ScSeF (C2/m)

This crystal was built from InSeF (P-1) by replacing In by Sc.

The geometry is from r2SCAN+D3(BJ) (our DFT code, 500 eV cutoff) under symmetry constraints. Values from the hybrid HSE06+D3(BJ) (our DFT code) and rVV10 (our DFT code) follow a separate relaxation.

Computing times, on virtual CPUs of a shared AMD EPYC server
Method | k-points | One run
r2SCAN+D3(BJ) (our DFT code) | 7×5×7 | 36 s on 1 CPU
r2SCAN+D3(BJ) (VASP) | 7×5×7 | not given
rVV10 (our DFT code) | 7×5×7 | 24 s on 1 CPU
rSCAN (VASP) | 7×5×7 | not given
DD-RSH-CAM (our DFT code) | 4×3×4 | 48 s on 1 CPU
HSE06+D3(BJ) (our DFT code) | 4×3×4 | 40 s on 1 CPU
One run is the wall time to compute the 6-atom cell from scratch, at fixed geometry with those k-points, plus any analysis of its bands, orbitals and charges, which differs between methods. One run of DD-RSH-CAM (our DFT code) leaves out the run for its permittivity. Semilocal runs correct the energies, forces and stresses of HSE06+D3(BJ) (our DFT code) for a coarse k-mesh, and a single run's time leaves them out.

The cell's proportions changed by 39% as it relaxed. HSE06+D3(BJ) (our DFT code): In tests on layered crystals, this functional made a layer's own lattice about 1% too small, and put the layers about 3% too close. The HSE06+D3(BJ) k-mesh is coarse, which can put its gap about 0.05 eV off.

{"space_group": "C2/m (No. 12)", "abc_angstrom": [9.445, 3.723, 6.334], "angles": [90, 107.4, 90], "sites": [["F", "4i", 0.8331, 0, 0.1008], ["Se", "4i", 0.5993, 0, 0.3137], ["Sc", "4i", 0.2942, 0, 0.2494]]}

Property | Method and value
Band gap (eV) | r2SCAN+D3(BJ) gives 1.98, HSE06+D3(BJ) gives 2.57, rVV10 gives 1.61
Formation energy (eV/atom) | r2SCAN+D3(BJ) gives −2.898, HSE06+D3(BJ) gives −2.846, rVV10 gives −2.655
Volume per atom (Å³) | r2SCAN+D3(BJ) gives 17.71, HSE06+D3(BJ) gives 17.32, rVV10 gives 18.39
Bulk modulus (GPa) | HSE06+D3(BJ) gives 82, rVV10 gives 71
Harmonic-mean electron mass (m_e) | HSE06+D3(BJ) gives 0.764
Harmonic-mean hole mass (m_e) | r2SCAN+D3(BJ) gives 0.72, HSE06+D3(BJ) gives 0.66, rVV10 gives 0.76

In r2SCAN+D3(BJ) the gap is direct; the valence edge is mainly Se p and Sc d; the conduction edge is mainly Sc d.

At 0 K, r2SCAN+D3(BJ) finds no imaginary vibration at the zone centre, though the machine-learned potential SevenNet-l3i5+D3(BJ) finds almost no stiffness against one strain.